Relaxed structures: YNbO4

In YNbO4, a fraction x of the Nb atoms was replaced by Ta. Every composition used one cell of 12 atoms with 2 of these sites, and the atoms and the lattice relaxed.

YNbO4 (F222), relaxed in PBE (VASP):
{"group": "F222", "cell": {"a": 5.689, "b": 5.69, "c": 11.075}, "sites": [["Nb", "4d", 0.25, 0.25, 0.75], ["O", "8g", 0, 0, 0.2248], ["O", "8h", 0.25, 0.25, 0.5719], ["Y", "4a", 0, 0, 0]]}

Y2TaNbO8 (C222), unstable to distortion according to a learned potential, relaxed in PBE (VASP):
{"group": "C222", "cell": {"a": 5.686, "b": 11.111, "c": 5.685}, "sites": [["Nb", "2b", 0, 0.5, 0], ["O", "4g", 0, 0.3225, 0], ["O", "4h", 0, 0.1784, 0.5], ["O", "8l", 0.2499, 0.0252, 0.75], ["Ta", "2d", 0, 0, 0.5], ["Y", "4k", 0.25, 0.25, 0.7501]]}

YTaO4 (F222), relaxed in PBE (VASP):
{"group": "F222", "cell": {"a": 5.681, "b": 5.682, "c": 11.149}, "sites": [["O", "8g", 0, 0, 0.2249], ["O", "8h", 0.25, 0.25, 0.5722], ["Ta", "4d", 0.25, 0.25, 0.75], ["Y", "4a", 0, 0, 0]]}
